Ru4Pt (P63/mmc)

The starting structure is that of Ru (P6_3/mmc), with 1/5 of the Ru replaced by Pt in one ordered arrangement.

How was it computed?
The geometry is from r2SCAN (our DFT code, 500 eV cutoff) under symmetry constraints. Values from PBEsol (our DFT code), the machine-learned potential SevenNet-l3i5 and the hybrid HSE06 (our DFT code) follow a separate relaxation.

Computing times, on virtual CPUs of a shared AMD EPYC server
Method | k-points | One run
r2SCAN (our DFT code) | 14×14×2 | 66 s on 1 CPU
r2SCAN (VASP) | 14×14×2 | not given
PBEsol (our DFT code) | 14×14×2 | 48 s on 1 CPU
v2-sregTM (VASP) | 14×14×2 | not given
r2SCAN+SOC (our DFT code) | 14×14×2 | 87 s on 2 CPUs
HSE06 (our DFT code) | 13×13×2 | 41 s on 8 CPUs
SevenNet-l3i5 | n/a | under 1 s on 1 CPU
One run is the wall time to compute the 10-atom cell from scratch, at fixed geometry with those k-points, plus any analysis of its bands, orbitals and charges, which differs between methods.

HSE06 tends to make a metal's bands too wide and its moments too large, so a GGA is often nearer to measurement. The density of states is a broadened average over interpolated bands, and can be 20% or more from the value at the Fermi level itself. The k-mesh alone can make changes of about 3% in the density of states, so its trend here is hardly resolved.

Where are the atoms?
The crystal is hexagonal, P63/mmc (No. 194), with a = 2.716 Å, c = 21.704 Å. Its sites are Ru 4f (2/3, 1/3, 0.1448), 4f (1/3, 2/3, 0.0490); Pt 2c (1/3, 2/3, 1/4).

What does the calculation predict?
Property | Method and value
Formation energy (eV/atom) | r2SCAN gives 0.012, PBEsol gives 0.010, SevenNet-l3i5 gives 0.029, HSE06 gives 0.023
Bulk modulus (GPa) | PBEsol gives 332, SevenNet-l3i5 gives 295, HSE06 gives 338
Density of states within 0.4 eV of E_F (states/eV per atom) | r2SCAN gives 0.91, PBEsol gives 0.93, HSE06 gives 0.73
Shear modulus (GPa) | PBEsol gives 163, SevenNet-l3i5 gives 71, HSE06 gives 153

What is known of its stability?
At 0 K, PBEsol finds no imaginary vibration at the zone centre.